Computed properties of Hf4TaN4 (I4/m)

Hf4TaN4 was derived from Hf4ZrN4 (I4/m) by replacing Zr by Ta.

Method
The geometry is from r2SCAN (our DFT code, 500 eV cutoff) under symmetry constraints. Values from PBEsol (our DFT code), the machine-learned potential PET-MAD-S 1.6 and the hybrid HISS (our DFT code) follow a separate relaxation.

Computing times, on virtual CPUs of a shared AMD EPYC server
Method | k-points | One run
r2SCAN (our DFT code) | 9×9×9 | 1.9 min on 1 CPU
PBEsol (our DFT code) | 9×9×9 | 54 s on 1 CPU
TM (VASP) | 9×9×9 | not given
r2SCAN+SOC (our DFT code) | 9×9×9 | 2.6 min on 2 CPUs
HISS (our DFT code) | 9×9×9 | 56 s on 16 CPUs
HSE06 (our DFT code) | 9×9×9 | 62 s on 16 CPUs
PET-MAD-S 1.6 | n/a | under 1 s on 1 CPU
One run is the wall time to compute the 9-atom cell from scratch, at fixed geometry with those k-points, plus any analysis of its bands, orbitals and charges, which differs between methods.

HISS tends to make a metal's bands too wide and its moments too large, so a GGA is often nearer to measurement. HISS is a doubly range-separated hybrid on PBE, with exact exchange only at middle range. The density of states is a broadened average over interpolated bands, and can be 20% or more from the value at the Fermi level itself.

Structure
The crystal is tetragonal (I4/m). Its primitive cell in fractional coordinates:
a, b, c = 5.464, 5.464, 5.464 Å; α, β, γ = 100.03°, 100.03°, 130.66°
N 0.0981 0.699 0.7971
N 0.9019 0.301 0.2029
N 0.301 0.0981 0.3991
N 0.699 0.9019 0.6009
Ta 0 0 0
Hf 0.2012 0.4008 0.602
Hf 0.7988 0.5992 0.398
Hf 0.5992 0.2012 0.8004
Hf 0.4008 0.7988 0.1996

Stability
At 0 K, PBEsol finds no imaginary vibration at the zone centre.

Properties
Property | r2SCAN | PBEsol | PET-MAD-S 1.6 | HISS
Formation energy (eV/atom) | −1.631 | −1.634 | −1.649 | n/a
Volume per atom (Å³) | 12.50 | 12.30 | 12.51 | 12.37
Bulk modulus (GPa) | 263 | 263 | 227 | n/a
Density of states at E_F (states/eV per atom) | 0.26 | 0.29 | n/a | 0.19
Shear modulus (GPa) | 159 | 156 | 134 | n/a
Debye temperature from elasticity (K) | 479 | 473 | 441 | n/a
Highest phonon at Γ (cm⁻¹) | n/a | 587 | 548 | 593

It has no band gap in r2SCAN, and the states at the Fermi level are mainly Hf d and Ta d. It has none in HISS or HSE06 either.